Crystal record: Ag4As4Se7S (R3m)

Ag4As4Se7S was modelled from AgBiSe2 (R-3m) by replacing 12.5% of the Se by S in an ordered pattern, then replacing Bi by As.

How was it computed?
We optimised the atoms and lattice with plane-wave PBEsol, keeping the symmetry. We then ran the hybrid HSE03 on the result. For comparison we relaxed it with the machine-learned potential SevenNet-l3i5.

Computing times, on virtual CPUs of a shared Intel Xeon (Granite Rapids) server
Method | k-points | One run
PBEsol | 4×4×4 | 3.4 min on 1 CPU
HSE03 | 2×2×2 | 2 min on 4 CPUs
SevenNet-l3i5 | n/a | under 1 s on 1 CPU
One run is the wall time to compute the 16-atom cell from scratch, at fixed geometry with those k-points, plus any analysis of its bands, orbitals and charges, which differs between methods.

A machine-learned potential finds that this structure, once disturbed, distorts and gains at least 27 meV per atom. The formation energy's elemental references include the S8 molecule.

Where are the atoms?
The crystal is trigonal, R3m (No. 160, hexagonal axes), with a = 7.693 Å, c = 18.920 Å. Its sites are S 3a (0, 0, 0.2427); Se 9b (0.0018, 0.5009, 0.2493), 9b (0.1669, 0.3337, 0.0865), 3a (0, 0, 0.7535); Ag 3a (0, 0, 0.0009), 9b (0.1590, 0.3180, 0.3307); As 9b (0.3326, 0.1663, 0.1673), 3a (0, 0, 0.5018).

What is known of its stability?
At 0 K, SevenNet-l3i5 finds it unstable, with imaginary vibration at the zone centre (down to 55i cm⁻¹).

What does the calculation predict?
Property | PBEsol | HSE03 | SevenNet-l3i5
Band gap (eV) | 0.00 | 0.19 | n/a
Formation energy (eV/atom) | −0.086 | n/a | −0.069
Volume per atom (Å³) | 20.20 | n/a | 21.79

It has no band gap in PBEsol.